Relaxed structures: Ti2RhPtGa2

The amount of Nb in Ti2RhPtGa2 was varied, by putting it in place of one Ti atom in cells of 36, 18 and 12 atoms. In each cell the atoms and the lattice relaxed.

Ti2RhPtGa2 (P-6m2), relaxed in N12 (VASP):
{"group": "P-6m2", "cell": {"a": 4.391, "c": 5.236}, "sites": [["Ga", "1b", 0, 0, 0.5], ["Ga", "1c", "1/3", "2/3", 0], ["Pt", "1d", "1/3", "2/3", 0.5], ["Rh", "1a", 0, 0, 0], ["Ti", "2i", "2/3", "1/3", 0.2429]]}

Nb substituting for Ti in Ti2RhPtGa2 (P-6m2), 16.7% Nb, relaxed in r2SCAN (VASP):
18
Lattice="4.3983 0 5.3566 -2.1992 3.8091 5.3566 -2.1992 -3.8091 5.3566" pbc="T T T"
Nb 0 0 1.294
Ti 0 0 3.986
Ga 0 -2.519 5.36
Ga -2.182 1.259 5.36
Ga 2.181 1.26 5.36
Ti 0 0 6.706
Ga -2.206 -1.267 8.031
Ga 2.2 -1.277 8.031
Ga 0.006 2.544 8.031
Pt 0.014 -2.53 8.051
Pt -2.198 1.253 8.051
Pt 2.184 1.277 8.051
Ti 0 0 9.412
Rh -2.184 -1.263 10.708
Rh 2.186 -1.26 10.708
Rh -0.002 2.523 10.708
Ti 0 0 11.968
Ti 0 0 14.813

Nb substituting for Ti in Ti2RhPtGa2 (P-6m2), 16.7% Nb, relaxed in PBEsol (Quantum ESPRESSO):
18
Lattice="4.3842 0 5.2769 -2.1921 3.7968 5.2769 -2.1921 -3.7968 5.2769" pbc="T T T"
Nb 0 0 1.276
Ti 0 0 3.934
Ga -0.001 -2.51 5.285
Ga -2.173 1.256 5.285
Ga 2.174 1.254 5.285
Ti 0 0 6.606
Pt 0.012 -2.519 7.936
Ga -2.202 -1.264 7.906
Ga 2.195 -1.275 7.906
Pt -2.188 1.249 7.936
Pt 2.176 1.27 7.936
Ga 0.006 2.538 7.906
Ti 0 0 9.274
Rh -2.176 -1.257 10.543
Rh 2.177 -1.256 10.543
Rh -0.001 2.513 10.543
Ti 0 0 11.789
Ti 0 0 14.589

Nb substituting for Ti in Ti2RhPtGa2 (P-6m2), 16.7% Nb, relaxed in N12 (VASP):
18
Lattice="4.4 0 5.2589 -2.2 3.8105 5.2589 -2.2 -3.8105 5.2589" pbc="T T T"
Nb 0 0 1.268
Ti 0 0 3.918
Ga -0.002 -2.51 5.266
Ga -2.173 1.257 5.266
Ga 2.175 1.253 5.266
Ti 0 0 6.597
Pt 0.006 -2.526 7.907
Ga -2.215 -1.264 7.88
Ga 2.202 -1.286 7.88
Pt -2.191 1.258 7.907
Pt 2.185 1.269 7.907
Ga 0.013 2.55 7.88
Ti 0 0 9.248
Rh -2.182 -1.256 10.505
Rh 2.179 -1.262 10.505
Rh 0.004 2.518 10.505
Ti 0 0 11.741
Ti 0 0 14.542

Nb substituting for Ti in Ti2RhPtGa2 (P-6m2), 25% Nb, relaxed in r2SCAN (VASP):
12
Lattice="4.4055 0 0 -2.2028 3.8153 0 0 0 10.7056" pbc="T T T"
Nb 0 0 1.293
Pt 2.203 1.272 2.717
Ga 0 2.544 2.678
Ti 0 0 4.039
Rh 0 2.544 5.35
Ga 2.203 1.272 5.368
Ti 0 0 6.656
Pt 2.203 1.272 8.039
Ga 0 2.544 8.016
Ti 0 0 9.392
Ga 2.203 1.272 10.699
Rh 0 2.544 10.692

Nb substituting for Ti in Ti2RhPtGa2 (P-6m2), 25% Nb, relaxed in PBEsol (Quantum ESPRESSO):
12
Lattice="4.3902 0 0 -2.1951 3.802 0 0 0 10.5442" pbc="T T T"
Ga 2.195 1.267 0.023
Nb 0 0 1.278
Ga 0 2.535 2.603
Pt 2.195 1.267 2.701
Ti 0 0 3.993
Rh 0 2.535 5.237
Ga 2.195 1.267 5.318
Ti 0 0 6.558
Pt 2.195 1.267 7.945
Ga 0 2.535 7.86
Ti 0 0 9.249
Rh 0 2.535 10.501

Nb substituting for Ti in Ti2RhPtGa2 (P-6m2), 25% Nb, relaxed in N12 (VASP):
12
Lattice="4.4056 0 0 -2.2028 3.8153 0 0 0 10.5131" pbc="T T T"
Ga 2.203 1.272 0.023
Nb 0 0 1.272
Ga 0 2.544 2.602
Pt 2.203 1.272 2.696
Ti 0 0 3.987
Rh 0 2.544 5.221
Ga 2.203 1.272 5.305
Ti 0 0 6.536
Ga 0 2.544 7.833
Pt 2.203 1.272 7.925
Ti 0 0 9.215
Rh 0 2.544 10.464
